Relaxed structures: FeF2

In FeF2, every Fe atom was replaced by Mn, Co or Ni. Each began in the structure of FeF2, and the atoms and the lattice relaxed within its symmetry.

FeF2 (P42/mnm), spin-polarized, relaxed in PBE (GPAW):
{"group": "P4_2/mnm", "cell": {"a": 4.726, "c": 3.364}, "sites": [["F", "4f", 0.2002, 0.7998, 0.5], ["Fe", "2a", 0, 0, 0]]}

MnF2 (P42/mnm), spin-polarized, relaxed in PBE (GPAW):
{"group": "P4_2/mnm", "cell": {"a": 4.948, "c": 3.334}, "sites": [["F", "4f", 0.1963, 0.8037, 0.5], ["Mn", "2a", 0, 0, 0]]}

NiF2 (P42/mnm), spin-polarized, relaxed in PBE (GPAW):
{"group": "P4_2/mnm", "cell": {"a": 4.72, "c": 3.097}, "sites": [["F", "4f", 0.1968, 0.8032, 0.5], ["Ni", "2a", 0, 0, 0]]}

MnF2 (P42/mnm), held on the lattice of FeF2, spin-polarized, relaxed in PBE (GPAW):
{"group": "P4_2/mnm", "cell": {"a": 4.726, "c": 3.364}, "sites": [["F", "4f", 0.195, 0.805, 0.5], ["Mn", "2a", 0, 0, 0]]}
